Orthorhombic W2Pt2AgAu from first principles

W2Pt2AgAu was derived from WPtAg (P4/nmm) by replacing 50% of the Ag by Au in an ordered pattern.

We optimised the atoms and lattice with plane-wave r2SCAN in VASP, keeping the symmetry. We then ran the hybrid HSE06 (VASP) on the result. For comparison we relaxed it with PBEsol (VASP) and the machine-learned potential PET-MAD-S 1.6.

Computing times, on virtual CPUs of a shared Intel Xeon server
Method | k-points | One run
r2SCAN (VASP) | 8×8×8 | 4.3 min on 8 CPUs
PBEsol (VASP) | 8×8×8 | 2.8 min on 6 CPUs
SCAN+rVV10 (VASP) | 8×8×8 | 6.9 min on 6 CPUs
HSE06 (VASP) | 8×8×8 | 6.9 h on 16 CPUs
PET-MAD-S 1.6 | n/a | under 1 s on 1 CPU
One run is the wall time to compute the 12-atom cell from scratch, at fixed geometry with those k-points, plus any analysis of its bands, orbitals and charges, which differs between methods. HSE06 (VASP) takes its exact exchange from every second k-point along each axis.

HSE06 tends to make a metal's bands too wide and its moments too large, so a GGA is often nearer to measurement. The density of states is a broadened average over interpolated bands, and can be 20% or more from the value at the Fermi level itself.

The crystal is orthorhombic (Imma). Its primitive cell in fractional coordinates:
a, b, c = 3.958, 3.951, 12.687 Å; α, β, γ = 98.96°, 98.97°, 90°
Au 0.9561 0.9561 0.4122
Au 0.0439 0.5439 0.5878
Ag 0.4566 0.4566 0.4132
Ag 0.5434 0.0434 0.5868
W 0.7937 0.7937 0.0874
W 0.2935 0.2935 0.0871
W 0.7065 0.2065 0.9129
W 0.2063 0.7063 0.9126
Pt 0.1313 0.1313 0.7626
Pt 0.6315 0.6315 0.7631
Pt 0.3685 0.8685 0.2369
Pt 0.8687 0.3687 0.2374

At 0 K, PET-MAD-S 1.6 finds it unstable, with imaginary vibration at the zone centre (down to 32i cm⁻¹). Its r2SCAN energy of mixing from WPtAg and WPtAu in the P4/nmm structure is −16 meV/atom.

Property | Method and value
Formation energy (eV/atom) | r2SCAN gives −0.130, PBEsol gives −0.144, PET-MAD-S 1.6 gives −0.069
Volume per atom (Å³) | r2SCAN gives 16.13, PBEsol gives 15.76, PET-MAD-S 1.6 gives 16.16
Density of states within 0.4 eV of E_F (states/eV per atom) | r2SCAN gives 0.41, HSE06 gives 0.33, PBEsol gives 0.42

It has no band gap in r2SCAN. It has none in HSE06 either.